Relaxed structures: In2SiO5

One point defect at a time was put into In2SiO5: O vacancy (site 9 of 10); Si vacancy (site 1 of 2); Si interstitial. The perfect cell has 32 atoms. Its lattice was held, and the atoms relaxed.

In2SiO5 (P-1), relaxed in HSE06:
{"group": "P-1", "cell": {"a": 6.288, "b": 7.692, "c": 8.612, "alpha": 105.52, "beta": 90.65, "gamma": 101.0}, "sites": [["In", "2i", 0.0459, 0.6969, 0.2982], ["In", "2i", 0.189, 0.1324, 0.9441], ["In", "2i", 0.3665, 0.8993, 0.6272], ["In", "2i", 0.4676, 0.3553, 0.7059], ["O", "2i", 0.0305, 0.7298, 0.5537], ["O", "2i", 0.0737, 0.7138, 0.0514], ["O", "2i", 0.1269, 0.1112, 0.1711], ["O", "2i", 0.1972, 0.1378, 0.7022], ["O", "2i", 0.2258, 0.4754, 0.2815], ["O", "2i", 0.2396, 0.5217, 0.7854], ["O", "2i", 0.3285, 0.8849, 0.8669], ["O", "2i", 0.3607, 0.8663, 0.3742], ["O", "2i", 0.4013, 0.2826, 0.4365], ["O", "2i", 0.4954, 0.7007, 0.0464], ["Si", "2i", 0.1779, 0.2817, 0.336], ["Si", "2i", 0.2819, 0.7062, 0.9407]]}

In2SiO5 (P-1), relaxed in PBEsol:
{"group": "P-1", "cell": {"a": 6.298, "b": 7.693, "c": 8.613, "alpha": 105.54, "beta": 90.7, "gamma": 101.11}, "sites": [["In", "2i", 0.0458, 0.6967, 0.298], ["In", "2i", 0.1887, 0.133, 0.9444], ["In", "2i", 0.3671, 0.8987, 0.6276], ["In", "2i", 0.4679, 0.3561, 0.7061], ["O", "2i", 0.0326, 0.7284, 0.5538], ["O", "2i", 0.0716, 0.7115, 0.0504], ["O", "2i", 0.1251, 0.107, 0.1712], ["O", "2i", 0.1964, 0.1369, 0.7008], ["O", "2i", 0.2243, 0.474, 0.2777], ["O", "2i", 0.2391, 0.5229, 0.7821], ["O", "2i", 0.3318, 0.8874, 0.8685], ["O", "2i", 0.3606, 0.8671, 0.3736], ["O", "2i", 0.4023, 0.2844, 0.4366], ["O", "2i", 0.4957, 0.6982, 0.0466], ["Si", "2i", 0.1769, 0.2811, 0.3355], ["Si", "2i", 0.2821, 0.706, 0.9406]]}

In2SiO5 (P-1), relaxed in r2SCAN+D3(BJ)-ATM:
{"group": "P-1", "cell": {"a": 6.279, "b": 7.663, "c": 8.589, "alpha": 105.54, "beta": 90.81, "gamma": 101.06}, "sites": [["In", "2i", 0.0456, 0.6967, 0.2982], ["In", "2i", 0.1879, 0.1328, 0.9442], ["In", "2i", 0.3673, 0.8988, 0.6278], ["In", "2i", 0.4682, 0.3564, 0.7061], ["O", "2i", 0.032, 0.7276, 0.5543], ["O", "2i", 0.0724, 0.7113, 0.05], ["O", "2i", 0.1257, 0.1071, 0.1716], ["O", "2i", 0.1963, 0.1365, 0.7001], ["O", "2i", 0.2238, 0.473, 0.277], ["O", "2i", 0.2395, 0.5233, 0.7828], ["O", "2i", 0.3315, 0.887, 0.869], ["O", "2i", 0.3603, 0.8673, 0.3733], ["O", "2i", 0.4019, 0.285, 0.4365], ["O", "2i", 0.4957, 0.6983, 0.0466], ["Si", "2i", 0.1768, 0.2811, 0.3353], ["Si", "2i", 0.2823, 0.706, 0.9407]]}

A neutral O vacancy (site 9 of 10) in In2SiO5 (P-1), 32-atom cell, relaxed in HSE06:
31
Lattice="6.2883 -0.0335 -0.0275 1.508 7.5432 -0.0135 -0.0489 2.3746 8.2782" pbc="T T T"
O 3.582 2.322 0.322
In 5.403 1.152 0.437
O 0.91 2.284 0.422
Si 5.591 5.425 0.461
O 5.604 6.968 1.035
O 2.16 7.099 1.379
O 5.484 4.409 1.749
In 3.735 3.322 2.292
O 2.114 4.623 2.375
O 5.161 1.725 2.461
Si 2.19 6.225 2.757
In 0.539 3.144 3
In 5.317 7.636 3.011
O 2.344 1.927 3.183
O 3.596 6.448 3.573
O 7.186 6.56 3.647
O 4.114 3.502 4.63
O 5.342 7.954 5.132
In 2.631 2.138 5.259
Si 5.568 3.681 5.371
In 3.896 6.482 5.801
In 7.056 6.879 5.765
O 2.545 8.162 5.77
O 5.597 5.266 5.85
O 2.203 5.439 6.459
O 5.649 2.796 6.752
O 2.182 2.902 7.137
Si 2.151 4.43 7.769
O 4.204 7.534 7.837
O 6.868 7.591 7.803
In 2.45 8.763 7.776

A neutral O vacancy (site 9 of 10) in In2SiO5 (P-1), 32-atom cell, relaxed in PBEsol:
31
Lattice="6.2974 -0.0285 -0.0318 1.5162 7.5418 -0.0117 -0.0528 2.3769 8.2779" pbc="T T T"
O 3.601 2.345 0.32
In 5.415 1.157 0.432
O 0.914 2.31 0.451
Si 5.603 5.429 0.458
O 5.605 6.987 1.018
O 2.169 7.128 1.382
O 5.498 4.429 1.769
In 3.751 3.332 2.298
O 2.109 4.62 2.343
O 5.178 1.724 2.467
Si 2.189 6.225 2.754
In 0.551 3.133 2.974
In 5.316 7.636 3.006
O 2.357 1.911 3.168
O 3.603 6.432 3.578
O 7.179 6.552 3.641
O 4.123 3.515 4.617
O 5.349 7.964 5.136
In 2.62 2.157 5.256
Si 5.588 3.677 5.368
In 3.904 6.48 5.806
In 7.067 6.889 5.759
O 2.546 8.171 5.756
O 5.618 5.265 5.87
O 2.197 5.431 6.441
O 5.658 2.771 6.751
O 2.186 2.9 7.155
Si 2.151 4.442 7.78
O 4.205 7.522 7.832
O 6.888 7.583 7.805
In 2.451 8.762 7.779

A neutral O vacancy (site 9 of 10) in In2SiO5 (P-1), 32-atom cell, relaxed in r2SCAN:
31
Lattice="6.2916 -0.0301 -0.0353 1.5129 7.5351 -0.01 -0.0579 2.3776 8.2734" pbc="T T T"
O 3.594 2.336 0.32
In 5.411 1.153 0.434
O 0.918 2.302 0.443
Si 5.594 5.424 0.455
O 5.599 6.972 1.018
O 2.162 7.114 1.384
O 5.493 4.422 1.754
In 3.746 3.33 2.296
O 2.11 4.623 2.345
O 5.171 1.722 2.465
Si 2.184 6.22 2.753
In 0.55 3.13 2.97
In 5.306 7.631 3.004
O 2.354 1.911 3.164
O 3.591 6.428 3.574
O 7.177 6.544 3.634
O 4.116 3.51 4.619
O 5.34 7.958 5.132
In 2.612 2.153 5.253
Si 5.575 3.675 5.364
In 3.896 6.476 5.803
In 7.055 6.881 5.752
O 2.54 8.164 5.754
O 5.605 5.257 5.862
O 2.193 5.433 6.451
O 5.647 2.778 6.743
O 2.178 2.907 7.15
Si 2.147 4.439 7.776
O 4.195 7.524 7.83
O 6.866 7.583 7.799
In 2.437 8.761 7.772

A neutral O vacancy (site 9 of 10) in In2SiO5 (P-1), 32-atom cell, relaxed in r2SCAN+D3(BJ)-ATM:
31
Lattice="6.2789 -0.0315 -0.0369 1.508 7.513 -0.0105 -0.0606 2.3707 8.2553" pbc="T T T"
O 3.59 2.336 0.319
In 5.399 1.15 0.428
O 0.916 2.303 0.449
Si 5.581 5.407 0.452
O 5.581 6.956 1.009
O 2.157 7.101 1.382
O 5.481 4.414 1.757
In 3.739 3.323 2.294
O 2.101 4.608 2.327
O 5.163 1.715 2.46
Si 2.175 6.201 2.745
In 0.551 3.116 2.957
In 5.29 7.607 2.995
O 2.348 1.899 3.152
O 3.581 6.402 3.566
O 7.154 6.518 3.622
O 4.105 3.505 4.605
O 5.326 7.937 5.121
In 2.6 2.151 5.241
Si 5.567 3.66 5.348
In 7.037 6.862 5.737
O 2.531 8.141 5.736
In 3.886 6.453 5.789
O 5.594 5.237 5.857
O 2.183 5.413 6.432
O 5.632 2.76 6.726
O 2.173 2.897 7.141
Si 2.14 4.429 7.761
O 4.181 7.495 7.812
O 6.85 7.555 7.783
In 2.428 8.732 7.756

A neutral Si vacancy (site 1 of 2) in In2SiO5 (P-1), 32-atom cell, spin-polarized, relaxed in HSE06:
31
Lattice="6.2883 -0.0335 -0.0275 1.508 7.5432 -0.0135 -0.0489 2.3746 8.2782" pbc="T T T"
In 5.233 1.103 0.4
O 0.871 2.254 0.41
O 3.541 2.36 0.366
Si 5.591 5.443 0.513
O 5.54 6.971 1.092
O 2.129 7.43 1.285
O 5.58 4.407 1.78
O 2.185 4.501 1.899
O 5.201 1.723 2.448
In 0.71 2.918 2.462
In 3.877 3.394 2.459
O 2.442 1.869 3.117
In 5.309 7.671 3.079
O 3.863 6.131 3.671
O 7.087 6.512 3.709
O 0.583 3.381 4.557
O 4.161 3.472 4.631
In 2.426 2.247 5.206
O 5.267 8.05 5.211
Si 5.567 3.689 5.453
In 6.997 6.938 5.826
O 2.502 8.161 5.815
O 5.565 5.278 5.914
In 3.877 6.524 5.876
O 2.168 5.48 6.505
O 5.591 2.782 6.796
O 2.203 2.914 7.17
Si 2.155 4.44 7.771
In 2.478 8.747 7.849
O 4.205 7.52 7.901
O 6.871 7.624 7.861

A neutral Si vacancy (site 1 of 2) in In2SiO5 (P-1), 32-atom cell, spin-polarized, relaxed in PBEsol:
31
Lattice="6.2974 -0.0285 -0.0318 1.5162 7.5418 -0.0117 -0.0528 2.3769 8.2779" pbc="T T T"
In 5.272 1.071 0.416
O 0.879 2.265 0.404
O 3.574 2.346 0.364
Si 5.62 5.421 0.505
O 5.521 6.966 1.056
O 2.194 7.514 1.289
O 5.604 4.442 1.829
O 2.226 4.567 1.927
In 3.866 3.412 2.446
O 5.211 1.736 2.466
In 0.739 2.98 2.455
In 5.226 7.644 3.034
O 2.433 1.869 3.115
O 3.744 6.14 3.637
O 7.159 6.725 3.64
O 0.58 3.378 4.562
O 4.136 3.503 4.635
In 2.393 2.248 5.216
O 5.258 8.027 5.174
Si 5.562 3.689 5.454
In 3.864 6.485 5.835
In 7.021 6.955 5.795
O 5.593 5.293 5.91
O 2.519 8.162 5.879
O 2.158 5.445 6.478
O 5.565 2.762 6.789
O 2.215 2.874 7.192
Si 2.179 4.413 7.765
O 4.244 7.447 7.884
O 6.906 7.583 7.864
In 2.523 8.668 7.97

A neutral Si vacancy (site 1 of 2) in In2SiO5 (P-1), 32-atom cell, spin-polarized, relaxed in r2SCAN:
31
Lattice="6.2916 -0.0301 -0.0353 1.5129 7.5351 -0.01 -0.0579 2.3776 8.2734" pbc="T T T"
In 5.246 1.106 0.406
O 0.874 2.259 0.408
O 3.548 2.372 0.367
Si 5.597 5.437 0.501
O 5.535 6.971 1.068
O 2.15 7.442 1.305
O 5.586 4.424 1.789
O 2.183 4.53 1.878
O 5.199 1.731 2.459
In 0.709 2.938 2.465
In 3.868 3.415 2.457
O 2.435 1.875 3.109
In 5.289 7.658 3.06
O 3.844 6.098 3.65
O 7.097 6.507 3.672
O 0.586 3.394 4.565
O 4.158 3.481 4.637
In 2.42 2.251 5.208
O 5.267 8.042 5.195
Si 5.569 3.686 5.456
In 7.002 6.936 5.8
O 2.5 8.161 5.811
O 5.571 5.275 5.926
In 3.871 6.512 5.861
O 2.159 5.463 6.487
O 5.594 2.767 6.793
O 2.208 2.906 7.182
Si 2.156 4.437 7.766
O 6.869 7.606 7.85
O 4.204 7.502 7.886
In 2.47 8.731 7.87

A neutral Si vacancy (site 1 of 2) in In2SiO5 (P-1), 32-atom cell, spin-polarized, relaxed in r2SCAN+D3(BJ)-ATM:
31
Lattice="6.2789 -0.0315 -0.0369 1.508 7.513 -0.0105 -0.0606 2.3707 8.2553" pbc="T T T"
In 5.238 1.107 0.404
O 0.87 2.259 0.406
O 3.542 2.371 0.366
Si 5.585 5.42 0.495
O 5.519 6.954 1.056
O 2.15 7.421 1.312
O 5.574 4.417 1.79
O 2.176 4.53 1.87
O 5.187 1.727 2.457
In 0.706 2.935 2.461
In 3.856 3.412 2.452
In 5.269 7.633 3.046
O 2.427 1.871 3.099
O 3.827 6.073 3.634
O 7.083 6.481 3.649
O 0.586 3.39 4.558
O 4.146 3.473 4.63
In 2.413 2.243 5.198
O 5.255 8.016 5.177
Si 5.556 3.672 5.448
In 3.86 6.487 5.843
In 6.986 6.912 5.778
O 2.491 8.136 5.794
O 5.558 5.256 5.927
O 2.15 5.439 6.464
O 5.581 2.746 6.78
O 2.203 2.892 7.173
Si 2.149 4.424 7.749
O 6.853 7.575 7.829
O 4.191 7.472 7.865
In 2.459 8.7 7.859

A neutral Si interstitial in In2SiO5 (P-1), 32-atom cell, relaxed in HSE06:
33
Lattice="6.2883 -0.0335 -0.0275 1.508 7.5432 -0.0135 -0.0489 2.3746 8.2782" pbc="T T T"
Si 5.703 5.425 0.282
In 5.425 1.179 0.451
O 0.87 2.491 0.512
O 3.705 2.497 0.588
O 5.908 6.933 0.795
O 2.257 7.149 1.427
O 5.497 4.487 1.647
O 2.075 4.664 2.034
In 4.194 7.829 1.963
In 3.819 3.579 2.466
In 0.646 3.215 2.564
O 5.431 1.62 2.694
Si 2.095 6.124 2.689
O 2.351 2.177 3.079
Si 6.121 7.906 3.435
O 7.081 6.537 3.521
O 3.423 6.151 3.593
O 4.318 3.514 4.533
O 0.631 3.833 4.56
O 5.675 7.932 5.007
In 2.522 2.468 5.292
Si 5.613 3.786 5.461
In 3.929 6.629 5.643
O 2.332 7.881 5.589
In 7.1 6.536 5.924
O 5.44 5.297 6.099
O 2.364 5.245 6.58
O 5.761 2.857 6.796
In 2.525 8.89 7.437
O 4.301 7.583 7.676
O 7.041 7.498 7.776
Si 2.258 4.548 8.035
O 2.302 2.948 8.085

A neutral Si interstitial in In2SiO5 (P-1), 32-atom cell, relaxed in PBEsol:
33
Lattice="6.2974 -0.0285 -0.0318 1.5162 7.5418 -0.0117 -0.0528 2.3769 8.2779" pbc="T T T"
Si 5.715 5.424 0.282
In 5.427 1.2 0.441
O 0.873 2.491 0.503
O 3.711 2.513 0.583
O 5.942 6.932 0.821
O 2.256 7.172 1.417
O 5.509 4.489 1.658
O 2.068 4.669 1.988
In 4.206 7.837 1.955
In 3.822 3.595 2.475
In 0.65 3.214 2.571
O 5.431 1.636 2.686
Si 2.095 6.124 2.679
O 2.36 2.179 3.092
Si 6.125 7.922 3.438
O 7.084 6.536 3.525
O 3.44 6.128 3.581
O 4.321 3.511 4.541
O 0.654 3.851 4.576
O 5.679 7.953 5.023
In 2.516 2.47 5.32
Si 5.626 3.789 5.467
In 3.937 6.636 5.64
O 2.342 7.914 5.57
In 7.121 6.531 5.899
O 5.446 5.301 6.133
O 2.38 5.235 6.548
O 5.765 2.835 6.797
In 2.5 8.87 7.471
O 4.297 7.59 7.674
O 7.055 7.483 7.768
O 2.331 2.929 8.044
Si 2.261 4.546 8.021

A neutral Si interstitial in In2SiO5 (P-1), 32-atom cell, relaxed in r2SCAN:
33
Lattice="6.2916 -0.0301 -0.0353 1.5129 7.5351 -0.01 -0.0579 2.3776 8.2734" pbc="T T T"
Si 5.71 5.42 0.274
In 5.431 1.187 0.444
O 0.872 2.499 0.506
O 3.708 2.508 0.59
O 5.917 6.928 0.791
O 2.249 7.159 1.426
O 5.504 4.492 1.646
O 2.06 4.666 2
In 4.204 7.818 1.967
In 3.817 3.598 2.468
In 0.644 3.213 2.569
O 5.431 1.626 2.696
Si 2.086 6.118 2.677
O 2.355 2.182 3.087
Si 6.127 7.908 3.44
O 7.078 6.529 3.514
O 3.421 6.117 3.58
O 4.321 3.513 4.532
O 0.638 3.85 4.571
O 5.677 7.937 5.013
In 2.521 2.474 5.302
Si 5.615 3.787 5.46
In 3.927 6.626 5.636
O 2.326 7.886 5.559
In 7.106 6.519 5.901
O 5.436 5.292 6.116
O 2.372 5.234 6.566
O 5.756 2.843 6.785
In 2.511 8.878 7.437
O 4.293 7.576 7.668
O 7.038 7.491 7.756
Si 2.255 4.553 8.031
O 2.299 2.949 8.076

A neutral Si interstitial in In2SiO5 (P-1), 32-atom cell, relaxed in r2SCAN+D3(BJ)-ATM:
33
Lattice="6.2789 -0.0315 -0.0369 1.508 7.513 -0.0105 -0.0606 2.3707 8.2553" pbc="T T T"
Si 5.7 5.403 0.27
In 5.42 1.188 0.438
O 0.872 2.492 0.503
O 3.703 2.508 0.588
O 5.91 6.908 0.79
O 2.238 7.144 1.425
O 5.492 4.482 1.645
O 2.047 4.653 1.981
In 4.192 7.793 1.961
In 3.804 3.596 2.462
In 0.638 3.203 2.568
O 5.419 1.621 2.691
Si 2.074 6.098 2.668
O 2.349 2.176 3.083
Si 6.109 7.885 3.433
O 7.055 6.504 3.506
O 3.41 6.085 3.569
O 4.312 3.501 4.521
O 0.64 3.846 4.566
O 5.66 7.916 5.004
In 2.517 2.464 5.294
Si 5.604 3.773 5.449
O 2.318 7.863 5.534
In 3.918 6.605 5.622
In 7.09 6.493 5.88
O 5.42 5.271 6.114
O 2.368 5.216 6.547
O 5.74 2.822 6.768
In 2.5 8.851 7.418
O 7.022 7.465 7.733
O 4.277 7.554 7.651
Si 2.25 4.541 8.012
O 2.297 2.94 8.059
